Relaxed structures from a DFT study of In2O3 (Ia-3)

They can include metastable forms, forms that only their symmetry keeps from distorting, and reference structures, such as a clean host or a free molecule. Many lattices were held, and may come from another functional.

The perfect crystal (In2O3), relaxed in r2SCAN with the lattice free:
{"group": "Ia-3", "cell": {"a": 10.176}, "sites": [["In", "8b", 0.25, 0.25, 0.25], ["In", "24d", 0, 0.25, 0.4662], ["O", "48e", 0.1098, 0.1546, 0.6179]]}

The perfect crystal (In2O3), relaxed in PBEsol with the lattice free:
{"group": "Ia-3", "cell": {"a": 10.17}, "sites": [["In", "8b", 0.25, 0.25, 0.25], ["In", "24d", 0, 0.25, 0.466], ["O", "48e", 0.11, 0.1545, 0.6179]]}
